Relaxed structures: TiRu

In TiRu, one Ti atom in 16 was replaced by Fe, Cu or Au. All runs used one cell of 32 atoms, in which the atoms and the lattice relaxed.

TiRu (Pm-3m), relaxed in r2SCAN+rVV10:
{"group": "Pm-3m", "cell": {"a": 3.059}, "sites": [["Ru", "1b", 0.5, 0.5, 0.5], ["Ti", "1a", 0, 0, 0]]}

Fe substituting for Ti in TiRu (Pm-3m), 1 in 16, spin-polarized, relaxed in r2SCAN:
{"group": "Fm-3m", "cell": {"a": 12.248}, "sites": [["Fe", "4a", 0, 0, 0], ["Ru", "32f", 0.1247, 0.1247, 0.3753], ["Ru", "32f", 0.1256, 0.1256, 0.1256], ["Ti", "4b", 0, 0, 0.5], ["Ti", "8c", 0.25, 0.25, 0.25], ["Ti", "24d", 0, 0.25, 0.25], ["Ti", "24e", 0, 0, 0.2468]]}

Fe substituting for Ti in TiRu (Pm-3m), 1 in 16, spin-polarized, relaxed in PBEsol:
{"group": "Fm-3m", "cell": {"a": 12.162}, "sites": [["Fe", "4a", 0, 0, 0], ["Ru", "32f", 0.1248, 0.1248, 0.3752], ["Ru", "32f", 0.1256, 0.1256, 0.1256], ["Ti", "4b", 0, 0, 0.5], ["Ti", "8c", 0.25, 0.25, 0.25], ["Ti", "24d", 0, 0.25, 0.25], ["Ti", "24e", 0, 0, 0.2464]]}

Fe substituting for Ti in TiRu (Pm-3m), 1 in 16, spin-polarized, relaxed in r2SCAN+rVV10:
{"group": "Fm-3m", "cell": {"a": 12.215}, "sites": [["Fe", "4a", 0, 0, 0], ["Ru", "32f", 0.1247, 0.1247, 0.3753], ["Ru", "32f", 0.1255, 0.1255, 0.1255], ["Ti", "4b", 0, 0, 0.5], ["Ti", "8c", 0.25, 0.25, 0.25], ["Ti", "24d", 0, 0.25, 0.25], ["Ti", "24e", 0, 0, 0.2468]]}

Cu substituting for Ti in TiRu (Pm-3m), 1 in 16, relaxed in r2SCAN:
{"group": "Fm-3m", "cell": {"a": 12.234}, "sites": [["Cu", "4a", 0, 0, 0], ["Ru", "32f", 0.1243, 0.1243, 0.3757], ["Ru", "32f", 0.1271, 0.1271, 0.1271], ["Ti", "4b", 0, 0, 0.5], ["Ti", "8c", 0.25, 0.25, 0.25], ["Ti", "24d", 0, 0.25, 0.25], ["Ti", "24e", 0, 0, 0.2433]]}

Cu substituting for Ti in TiRu (Pm-3m), 1 in 16, relaxed in PBEsol:
{"group": "Fm-3m", "cell": {"a": 12.156}, "sites": [["Cu", "4a", 0, 0, 0], ["Ru", "32f", 0.1243, 0.1243, 0.3757], ["Ru", "32f", 0.127, 0.127, 0.127], ["Ti", "4b", 0, 0, 0.5], ["Ti", "8c", 0.25, 0.25, 0.25], ["Ti", "24d", 0, 0.25, 0.25], ["Ti", "24e", 0, 0, 0.2434]]}

Cu substituting for Ti in TiRu (Pm-3m), 1 in 16, relaxed in r2SCAN+rVV10:
{"group": "Fm-3m", "cell": {"a": 12.202}, "sites": [["Cu", "4a", 0, 0, 0], ["Ru", "32f", 0.1243, 0.1243, 0.3757], ["Ru", "32f", 0.127, 0.127, 0.127], ["Ti", "4b", 0, 0, 0.5], ["Ti", "8c", 0.25, 0.25, 0.25], ["Ti", "24d", 0, 0.25, 0.25], ["Ti", "24e", 0, 0, 0.2433]]}

Au substituting for Ti in TiRu (Pm-3m), 1 in 16, relaxed in r2SCAN:
{"group": "Fm-3m", "cell": {"a": 12.284}, "sites": [["Au", "4a", 0, 0, 0], ["Ru", "32f", 0.124, 0.124, 0.376], ["Ru", "32f", 0.1295, 0.1295, 0.1295], ["Ti", "4b", 0, 0, 0.5], ["Ti", "8c", 0.25, 0.25, 0.25], ["Ti", "24d", 0, 0.25, 0.25], ["Ti", "24e", 0, 0, 0.2443]]}

Au substituting for Ti in TiRu (Pm-3m), 1 in 16, relaxed in PBEsol:
{"group": "Fm-3m", "cell": {"a": 12.205}, "sites": [["Au", "4a", 0, 0, 0], ["Ru", "32f", 0.124, 0.124, 0.376], ["Ru", "32f", 0.1295, 0.1295, 0.1295], ["Ti", "4b", 0, 0, 0.5], ["Ti", "8c", 0.25, 0.25, 0.25], ["Ti", "24d", 0, 0.25, 0.25], ["Ti", "24e", 0, 0, 0.2443]]}

Au substituting for Ti in TiRu (Pm-3m), 1 in 16, relaxed in r2SCAN+rVV10:
{"group": "Fm-3m", "cell": {"a": 12.251}, "sites": [["Au", "4a", 0, 0, 0], ["Ru", "32f", 0.124, 0.124, 0.376], ["Ru", "32f", 0.1294, 0.1294, 0.1294], ["Ti", "4b", 0, 0, 0.5], ["Ti", "8c", 0.25, 0.25, 0.25], ["Ti", "24d", 0, 0.25, 0.25], ["Ti", "24e", 0, 0, 0.2443]]}

Au substituting for Ti in TiRu (Pm-3m), 1 in 16, relaxed in HSE06:
{"group": "Fm-3m", "cell": {"a": 12.237}, "sites": [["Au", "4a", 0, 0, 0], ["Ru", "32f", 0.124, 0.124, 0.376], ["Ru", "32f", 0.1296, 0.1296, 0.1296], ["Ti", "4b", 0, 0, 0.5], ["Ti", "8c", 0.25, 0.25, 0.25], ["Ti", "24d", 0, 0.25, 0.25], ["Ti", "24e", 0, 0, 0.2443]]}
